Relaxed structures: FeGa3

In FeGa3, one Ga atom in 24 (3-fold site) was replaced by Li, Cu or Se. All runs used one cell of 32 atoms, in which the atoms and the lattice relaxed.

Li substituting for Ga (3-fold site) in FeGa3 (P42/mnm), 1 in 24, spin-polarized, relaxed in r2SCAN (doubtful):
32
Lattice="-6.1342 6.1342 0 -6.2126 -6.2126 -0.0604 6.2048 0.0706 6.6102" pbc="T T T"
Ga -6.138 -3.141 -0.006
Fe -7.139 -1.004 -0.002
Ga -9.275 -0.004 -0.006
Ga -3.09 -0.004 0.008
Fe -5.21 0.924 0.031
Ga -6.138 3.045 0.008
Ga -5.184 -1.039 1.535
Ga -7.173 0.951 1.535
Ga -0.919 0.968 1.522
Ga -5.166 5.215 1.522
Li -4.092 -4.092 1.563
Ga -2.176 -2.176 1.61
Ga -8.297 -2.163 1.711
Ga -4.024 2.111 1.76
Ga -3.146 -6.132 3.2
Ga -6.132 -3.146 3.2
Fe -2.208 -3.923 3.313
Ga -0.008 -3.02 3.299
Fe -3.923 -2.208 3.313
Ga -3.02 -0.008 3.299
Fe -2.063 2.112 3.282
Fe -4.023 4.071 3.282
Ga -3.998 2.136 4.837
Ga -2.077 4.057 4.813
Ga -2.089 -2.089 4.941
Ga 2.093 2.093 4.885
Ga -0.997 -5.178 4.982
Ga -5.178 -0.997 4.982
Ga 0.99 -0.931 5.049
Ga -0.931 0.99 5.049
Fe -5.23 0.904 6.422
Fe -0.933 5.201 6.572

Li substituting for Ga (3-fold site) in FeGa3 (P42/mnm), 1 in 24, spin-polarized, relaxed in PBEsol:
32
Lattice="-6.1125 6.1125 0 -6.1872 -6.1872 -0.0531 6.1775 0.065 6.5536" pbc="T T T"
Ga -6.111 -3.129 0.003
Fe -7.101 -0.988 0.009
Ga -9.241 0.002 0.003
Ga -3.076 -0.014 0.001
Fe -5.196 0.916 0.038
Ga -6.126 3.036 0.001
Ga -0.923 0.964 1.511
Ga -5.148 5.189 1.511
Li -4.078 -4.078 1.553
Ga -2.162 -2.162 1.596
Ga -5.16 -1.034 1.553
Ga -7.146 0.953 1.553
Ga -8.259 -2.147 1.698
Ga -4.012 2.101 1.738
Ga -3.142 -6.098 3.172
Ga -6.098 -3.142 3.172
Fe -2.205 -3.903 3.287
Ga -0.013 -3.018 3.268
Fe -3.903 -2.205 3.287
Ga -3.018 -0.013 3.268
Fe -2.064 2.11 3.259
Fe -4.002 4.049 3.259
Ga -3.995 2.118 4.803
Ga -2.06 4.053 4.78
Ga -1.003 -5.164 4.928
Ga -2.081 -2.081 4.91
Ga -5.164 -1.003 4.928
Ga 2.088 2.088 4.854
Ga 0.984 -0.935 5.007
Ga -0.935 0.984 5.007
Fe -5.224 0.889 6.37
Fe -0.925 5.187 6.521

Cu substituting for Ga (3-fold site) in FeGa3 (P42/mnm), 1 in 24, spin-polarized, relaxed in r2SCAN (doubtful):
32
Lattice="-6.1213 6.1213 0 -6.2108 -6.2108 -0.0397 6.1867 0.0654 6.5807" pbc="T T T"
Fe -7.119 -0.998 0.041
Ga -3.091 -0.031 -0.011
Fe -5.197 0.924 0.045
Ga -6.153 3.031 -0.011
Ga -6.088 -3.126 0.076
Ga -9.248 0.033 0.076
Ga -2.237 -2.237 1.541
Ga -0.953 0.94 1.5
Ga -5.181 5.168 1.5
Cu -4.067 -4.067 1.567
Ga -5.178 -1.017 1.578
Ga -7.139 0.943 1.578
Ga -8.287 -2.166 1.731
Ga -4.014 2.107 1.759
Ga -3.241 -6.088 3.144
Ga -6.088 -3.241 3.144
Fe -2.22 -3.92 3.322
Ga -0.029 -3.014 3.287
Fe -3.92 -2.22 3.322
Ga -3.014 -0.029 3.287
Fe -2.058 2.094 3.268
Fe -4.027 4.063 3.268
Ga -4.001 2.121 4.798
Ga -2.061 4.06 4.763
Ga 2.114 2.114 4.917
Ga -1.017 -5.183 4.982
Ga -2.078 -2.078 4.951
Ga -5.183 -1.017 4.982
Ga 0.974 -0.944 5.044
Ga -0.944 0.974 5.044
Fe -5.224 0.898 6.419
Fe -0.942 5.179 6.544

Cu substituting for Ga (3-fold site) in FeGa3 (P42/mnm), 1 in 24, spin-polarized, relaxed in PBEsol:
32
Lattice="-6.0977 6.0977 0 -6.1817 -6.1817 -0.0404 6.1607 0.063 6.5346" pbc="T T T"
Fe -7.083 -0.986 0.041
Fe -5.186 0.912 0.046
Ga -6.055 -3.117 0.067
Ga -9.215 0.042 0.067
Ga -2.216 -2.216 1.534
Ga -0.95 0.944 1.492
Ga -5.154 5.148 1.492
Cu -4.047 -4.047 1.552
Ga -5.151 -1.01 1.588
Ga -7.108 0.946 1.588
Ga -8.25 -2.152 1.71
Ga -4.007 2.091 1.738
Ga -3.212 -6.06 3.129
Ga -6.06 -3.212 3.129
Fe -2.06 2.092 3.248
Fe -4.005 4.038 3.248
Fe -2.213 -3.903 3.289
Ga -0.036 -2.999 3.257
Fe -3.903 -2.213 3.289
Ga -2.999 -0.036 3.257
Ga -2.049 4.049 4.738
Ga -4 2.097 4.776
Ga -1.006 -5.148 4.929
Ga -2.077 -2.077 4.92
Ga -5.148 -1.006 4.929
Ga 2.109 2.109 4.889
Ga 0.973 -0.943 5.005
Ga -0.943 0.973 5.005
Fe -5.215 0.882 6.383
Ga 3.083 0.032 6.519
Ga 0.032 3.083 6.519
Fe -0.928 5.17 6.491

Se substituting for Ga (3-fold site) in FeGa3 (P42/mnm), 1 in 24, spin-polarized, relaxed in r2SCAN (doubtful):
32
Lattice="-6.2115 6.2115 0 -6.1963 -6.1963 0.0347 6.1858 -0.0257 6.4785" pbc="T T T"
Fe -7.196 -0.984 0.034
Fe -5.239 0.973 0.023
Fe -5.208 -5.208 0.095
Se -3.798 -3.798 1.486
Ga -0.959 0.964 1.549
Ga -5.248 5.252 1.549
Ga -5.278 -0.939 1.593
Ga -7.15 0.933 1.593
Ga -4.074 2.138 1.726
Ga -8.348 -2.136 1.785
Ga -2.036 -2.036 1.757
Ga -3.143 -0.016 3.231
Ga -6.228 3.069 3.231
Fe -2.164 -4.092 3.263
Fe -4.092 -2.164 3.263
Ga 3.071 -0.021 3.29
Fe -2.141 2.109 3.263
Ga -0.021 3.071 3.29
Fe -4.103 4.07 3.263
Ga -2.17 -2.17 4.796
Ga -4.114 2.098 4.757
Ga 2.099 2.099 4.782
Ga -2.185 4.026 4.828
Ga -0.943 -5.279 4.943
Ga -5.279 -0.943 4.943
Ga 0.942 -1.004 4.993
Ga -1.004 0.942 4.993
Ga -0.126 -3.147 6.449
Ga -3.147 -0.126 6.449
Ga 3.096 -0.009 6.483
Ga -0.009 3.096 6.483
Fe -0.975 5.237 6.471

Se substituting for Ga (3-fold site) in FeGa3 (P42/mnm), 1 in 24, spin-polarized, relaxed in PBEsol:
32
Lattice="-6.1954 6.1954 0 -6.1791 -6.1791 0.0358 6.1685 -0.0269 6.4247" pbc="T T T"
Fe -7.167 -0.972 0.031
Fe -5.233 0.962 0.015
Fe -5.201 -5.201 0.101
Se -3.802 -3.802 1.467
Ga -0.966 0.961 1.543
Ga -5.234 5.23 1.543
Ga -5.257 -0.944 1.582
Ga -7.139 0.938 1.582
Ga -2.025 -2.025 1.743
Ga -4.068 2.128 1.701
Ga -8.316 -2.121 1.766
Fe -2.176 -4.062 3.234
Fe -4.062 -2.176 3.234
Ga -3.135 -0.015 3.216
Ga 3.063 -0.018 3.249
Fe -2.146 2.111 3.235
Ga -6.211 3.06 3.216
Ga -0.018 3.063 3.249
Fe -4.084 4.05 3.235
Ga -4.105 2.091 4.733
Ga 2.092 2.092 4.748
Ga -2.161 -2.161 4.766
Ga -2.177 4.018 4.796
Ga -0.952 -5.26 4.897
Ga -5.26 -0.952 4.897
Ga 0.94 -1.005 4.941
Ga -1.005 0.94 4.941
Ga -0.107 -3.133 6.41
Ga -3.133 -0.107 6.41
Ga 3.079 -0.02 6.428
Ga -0.02 3.079 6.428
Fe -0.962 5.233 6.417
